Yb5Si3 (P63/mcm)

The starting structure is Materials Project mp-1188257.

How was it computed?
The geometry is from r2SCAN (our DFT code, 500 eV cutoff) under symmetry constraints. Single-point runs followed with the hybrid HSE06 (our DFT code). Values from PBEsol (our DFT code) follow a separate relaxation.

Computing times, on virtual CPUs of a shared AMD EPYC server
Method | k-points | One run
r2SCAN (our DFT code) | 5×5×5 | 61 s on 4 CPUs
r2SCAN (VASP) | 5×5×5 | not given
PBEsol (our DFT code) | 5×5×5 | 67 s on 2 CPUs
MS-PBEl (VASP) | 5×5×5 | not given
HSE06 (our DFT code) | 5×5×5 | 2.7 min on 16 CPUs
HISS (our DFT code) | 5×5×5 | 3.7 min on 16 CPUs
One run is the wall time to compute the 16-atom cell from scratch, at fixed geometry with those k-points, plus any analysis of its bands, orbitals and charges, which differs between methods.

HSE06 tends to make a metal's bands too wide and its moments too large, so a GGA is often nearer to measurement. The density of states is a broadened average over interpolated bands, and can be 20% or more from the value at the Fermi level itself.

Where are the atoms?
The crystal is hexagonal (P63/mcm). Its primitive cell in extended XYZ format, in Å:
16
Lattice="8.5095 0 0 -4.2547 7.3694 0 0 0 6.4183" pbc="T T T"
Si 5.281 0 1.605
Si 3.228 0 4.814
Si 2.641 4.574 4.814
Si 1.614 2.796 1.605
Si -2.641 4.574 1.605
Si -1.614 2.796 4.814
Yb 0 4.913 0
Yb 4.255 2.456 0
Yb 4.255 2.456 3.209
Yb 0 4.913 3.209
Yb 2.326 0 1.605
Yb 6.183 0 4.814
Yb 1.163 2.014 4.814
Yb 3.092 5.355 1.605
Yb -1.163 2.014 1.605
Yb -3.092 5.355 4.814

What does the calculation predict?
Method | Formation energy (eV/atom) | Volume per atom (Å³) | Bulk modulus (GPa) | Density of states within 0.4 eV of E_F (states/eV per atom)
r2SCAN | −0.598 | 25.16 | n/a | 7.83
HSE06 | n/a | n/a | n/a | 0.91
PBEsol | −0.533 | 24.01 | 52 | 7.15

It has no band gap in r2SCAN. It has none in HSE06 or HISS either. In VASP, r2SCAN gives a formation energy of −0.478 eV/atom and a density of states within 0.4 eV of E_F of 0.83 states/eV per atom. The machine-learned potential PET-OMat-S disagrees on the bulk modulus, giving 79 GPa.

What has been measured?
The measured formation enthalpy is −0.5006 eV/atom at 298 K (Brutti et al., 2003; it is an enthalpy at finite temperature), while r2SCAN gives −0.598 eV/atom.

What is known of its stability?
At 0 K, PBEsol finds no imaginary vibration at the zone centre.